Crystal record: WMoO4 (P21/c)

WMoO4 was derived from WTiO4 (P21/c; itself made from TiO2 by substitution) by replacing Ti by Mo.

Method
PBEsol: plane-wave DFT (Quantum ESPRESSO), gave the structure
PET-MAD-S 1.6: machine-learned potential, relaxed for itself

Computing times, on virtual CPUs of a shared server
Method | k-points | One run
PBEsol (Quantum ESPRESSO) | 7×7×7 | 1.8 min on 16 CPUs
PET-MAD-S 1.6 | n/a | under 1 s on 1 CPU
One run is the wall time to compute the 12-atom cell from scratch, at fixed geometry with those k-points, plus any analysis of its bands, orbitals and charges, which differs between methods.

The density of states is a broadened average over interpolated bands, and can be 20% or more from the value at the Fermi level itself.

Structure
The crystal is monoclinic (P21/c). Its primitive cell in POSCAR format:
WMoO4
1.0
5.6009 0 -0.4102
0 4.9332 0
-2.6975 0 4.926
O Mo W
8 2 2
Direct
0.8565 0.2828 0.138
0.1435 0.7828 0.362
0.8565 0.2172 0.638
0.6377 0.7203 0.3565
0.3623 0.2797 0.6435
0.6377 0.7797 0.8565
0.3623 0.2203 0.1435
0.1435 0.7172 0.862
0 0.5 0.5
0 0 0
0.5 0 0.5
0.5 0.5 0

Properties
Property | Method and value
Formation energy (eV/atom) | PBEsol gives −1.988
Volume per atom (Å³) | PBEsol gives 10.89, PET-MAD-S 1.6 gives 10.98
Bulk modulus (GPa) | PET-MAD-S 1.6 gives 273
Density of states within 0.4 eV of E_F (states/eV per atom) | PBEsol gives 0.30

It has no band gap in PBEsol, and the states at the Fermi level are mainly Mo d and W d.

Stability
At 0 K, PET-MAD-S 1.6 finds it unstable, with imaginary vibration at the zone centre (down to 391i cm⁻¹).